Magnetic moments of Y3Mn8B6 (Fmmm)

The starting structure is that of Y3Os8B6 (Fmmm), with Os replaced by Mn.

VASP relaxed the atoms and the lattice in PBE, with PBE PAW potentials (B, Mn_pv, Y_sv), a 520 eV cutoff, Gaussian smearing of 0.1 eV and 6×6×6 k-points along the computed cell's own vectors. The spins are collinear and spin–orbit coupling is left out, so no moment has an orbital part. An atom's moment is the part within a sphere round it, so the atoms' moments needn't add up to the cell's. In a test, such moments on V to Ni lay typically 0.2 to 0.4 μB from measured ordered moments. In a test, a search of spin orders like the one below ended with antiparallel spins for three in four known antiferromagnets, and with parallel ones for seven in eight ferromagnets.

Computing times, on virtual CPUs of a shared server
Method | k-points | Work | Runs | Total CPU time
PBE (VASP) | 6×6×6 | 1 cell of 17 atoms, relaxed | 5 | 6.3 h
A total includes any relaxation, mostly from another method's geometry, and further runs for band edges, spin states, other properties or references, whose cells and meshes can differ.

The PBE formation energy is against the pure elements, each relaxed by the same method, and has no fitted corrections. In a test on known compounds, such values lay typically 0.05 eV per atom from measured enthalpies, and over 0.18 in one case of ten. It doesn't show whether the crystal is stable against other compounds.

The crystal is orthorhombic, Fmmm (No. 69), with a = 5.144 Å, b = 9.311 Å, c = 17.181 Å. These and the sites are of the conventional cell, and the computed one has 17 atoms.

Element | Site | Position | Spin moment in PBE (μB)
B | 16m | 0, 0.1489, 0.3249 | −0.10
B | 8h | 0, 0.3331, 0 | −0.12
Mn | 8i | 0, 0, 0.4173 | 1.77
Mn | 16j | 1/4, 1/4, 0.0894 | 1.96
Mn | 8f | 1/4, 1/4, 1/4 | 1.24
Y | 4a | 0, 0, 0 | −0.14
Y | 8i | 0, 0, 0.1830 | −0.10

Property | Method and value
Net spin moment of the 17-atom cell | PBE gives 13.05 μB
Formation energy | PBE gives −0.327 eV/atom
Volume | PBE gives 12.10 Å³ per atom

In PBE the state given has parallel spins, and no gap or one of under 0.1 eV. Its spins started with sizes of 4 μB on Mn. The crystal was first relaxed from a start with parallel spins, and two other patterns of signs were then tried at that geometry. The first state is the one given. The nearest other had antiparallel spins that don't cancel, with a net moment of 2.20 μB for this cell, and lay 53 meV per atom of Mn above it. An order that wasn't tried may lie lower. The relaxation kept the symmetry of the atoms and their starting spins. Any distortions of under 0.02 Å were then averaged out.